Relaxed structures: TaZn3

Superlattices of TaZn3 and TaPt3 were built with (11-20) interfaces. Each has n planes of Zn and then n of Pt, and n was varied. Each stands free: its atoms and lattice relaxed, so the two kinds of layer share one in-plane lattice. The two pure crystals are given unstrained, in the same structure.

TaZn3 (P-6m2), relaxed in r2SCAN+SOC:
{"group": "P-6m2", "cell": {"a": 2.84, "c": 8.858}, "sites": [["Ta", "1a", 0, 0, 0], ["Zn", "1b", 0, 0, 0.5], ["Zn", "2h", "1/3", "2/3", 0.2617]]}

TaZn3 (P-6m2), relaxed in HISS:
{"group": "P-6m2", "cell": {"a": 2.863, "c": 8.922}, "sites": [["Ta", "1a", 0, 0, 0], ["Zn", "1b", 0, 0, 0.5], ["Zn", "2h", "1/3", "2/3", 0.2593]]}

Ta2Zn3Pt3 (Pmm2), 1 + 1 superlattice, relaxed in PBEsol:
{"group": "Pmm2", "cell": {"a": 2.843, "b": 9.01, "c": 4.722}, "sites": [["Pt", "1b", 0, 0.5, 0.0465], ["Pt", "2g", 0, 0.2479, 0.6541], ["Ta", "1a", 0, 0, 0.9843], ["Ta", "1c", 0.5, 0, 0.475], ["Zn", "1d", 0.5, 0.5, 0.5496], ["Zn", "2h", 0.5, 0.2635, 0.1515]]}

Ta2Zn3Pt3 (Pmm2), 1 + 1 superlattice, relaxed in r2SCAN+SOC:
{"group": "Pmm2", "cell": {"a": 2.851, "b": 9.044, "c": 4.76}, "sites": [["Pt", "1b", 0, 0.5, 0.0475], ["Pt", "2g", 0, 0.2471, 0.6546], ["Ta", "1a", 0, 0, 0.9826], ["Ta", "1c", 0.5, 0, 0.4731], ["Zn", "1d", 0.5, 0.5, 0.5513], ["Zn", "2h", 0.5, 0.264, 0.1514]]}

Ta2Zn3Pt3 (Pmm2), 1 + 1 superlattice, relaxed in HSE06:
{"group": "Pmm2", "cell": {"a": 2.861, "b": 9.108, "c": 4.767}, "sites": [["Pt", "1b", 0, 0.5, 0.0532], ["Pt", "2g", 0, 0.2449, 0.6536], ["Ta", "1a", 0, 0, 0.9797], ["Ta", "1c", 0.5, 0, 0.4689], ["Zn", "1d", 0.5, 0.5, 0.5603], ["Zn", "2h", 0.5, 0.2648, 0.1487]]}

Ta2Zn3Pt3 (Pmm2), 1 + 1 superlattice, relaxed in HISS:
{"group": "Pmm2", "cell": {"a": 2.853, "b": 9.077, "c": 4.756}, "sites": [["Pt", "1b", 0, 0.5, 0.0546], ["Pt", "2g", 0, 0.2454, 0.6535], ["Ta", "1a", 0, 0, 0.9789], ["Ta", "1c", 0.5, 0, 0.4686], ["Zn", "1d", 0.5, 0.5, 0.561], ["Zn", "2h", 0.5, 0.2646, 0.1483]]}

Ta2Zn3Pt3 (Pmc21), 2 + 2 superlattice, relaxed in PBEsol:
{"group": "Pmc2_1", "cell": {"a": 9.06, "b": 5.47, "c": 4.912}, "sites": [["Pt", "2b", 0.5, 0.1511, 0.5075], ["Pt", "4c", 0.246, 0.141, 0.1662], ["Ta", "2a", 0, 0.1257, 0.4938], ["Ta", "2a", 0, 0.3774, 0.9888], ["Zn", "2b", 0.5, 0.3506, 0.0089], ["Zn", "4c", 0.2615, 0.3616, 0.6677]]}

Ta2Zn3Pt3 (Pmc21), 2 + 2 superlattice, relaxed in r2SCAN+SOC:
{"group": "Pmc2_1", "cell": {"a": 9.105, "b": 5.501, "c": 4.94}, "sites": [["Pt", "2b", 0.5, 0.1534, 0.5089], ["Pt", "4c", 0.2452, 0.1426, 0.1662], ["Ta", "2a", 0, 0.1255, 0.4922], ["Ta", "2a", 0, 0.3779, 0.9884], ["Zn", "2b", 0.5, 0.3481, 0.0105], ["Zn", "4c", 0.2616, 0.3595, 0.6671]]}

Ta2Zn3Pt3 (Pmc21), 2 + 2 superlattice, relaxed in HSE06:
{"group": "Pmc2_1", "cell": {"a": 9.174, "b": 5.521, "c": 4.944}, "sites": [["Pt", "2b", 0.5, 0.1526, 0.5085], ["Pt", "4c", 0.2427, 0.1414, 0.1663], ["Ta", "2a", 0, 0.1257, 0.4924], ["Ta", "2a", 0, 0.378, 0.9877], ["Zn", "2b", 0.5, 0.3429, 0.0128], ["Zn", "4c", 0.2622, 0.3576, 0.6664]]}

Ta2Zn3Pt3 (Pmc21), 2 + 2 superlattice, relaxed in HISS:
{"group": "Pmc2_1", "cell": {"a": 9.145, "b": 5.51, "c": 4.928}, "sites": [["Pt", "2b", 0.5, 0.1527, 0.5088], ["Pt", "4c", 0.2429, 0.141, 0.1663], ["Ta", "2a", 0, 0.1254, 0.4912], ["Ta", "2a", 0, 0.3788, 0.9869], ["Zn", "2b", 0.5, 0.3432, 0.0132], ["Zn", "4c", 0.2623, 0.3577, 0.6669]]}

TaPt3 (P-6m2), relaxed in PBEsol:
{"group": "P-6m2", "cell": {"a": 2.808, "c": 9.131}, "sites": [["Pt", "1b", 0, 0, 0.5], ["Pt", "2h", "1/3", "2/3", 0.2411], ["Ta", "1a", 0, 0, 0]]}

TaPt3 (P-6m2), relaxed in r2SCAN+SOC:
{"group": "P-6m2", "cell": {"a": 2.826, "c": 9.169}, "sites": [["Pt", "1b", 0, 0, 0.5], ["Pt", "2h", "1/3", "2/3", 0.2404], ["Ta", "1a", 0, 0, 0]]}

TaPt3 (P-6m2), relaxed in HSE06:
{"group": "P-6m2", "cell": {"a": 2.823, "c": 9.149}, "sites": [["Pt", "1b", 0, 0, 0.5], ["Pt", "2h", "1/3", "2/3", 0.2396], ["Ta", "1a", 0, 0, 0]]}

TaPt3 (P-6m2), relaxed in HISS:
{"group": "P-6m2", "cell": {"a": 2.814, "c": 9.141}, "sites": [["Pt", "1b", 0, 0, 0.5], ["Pt", "2h", "1/3", "2/3", 0.2393], ["Ta", "1a", 0, 0, 0]]}
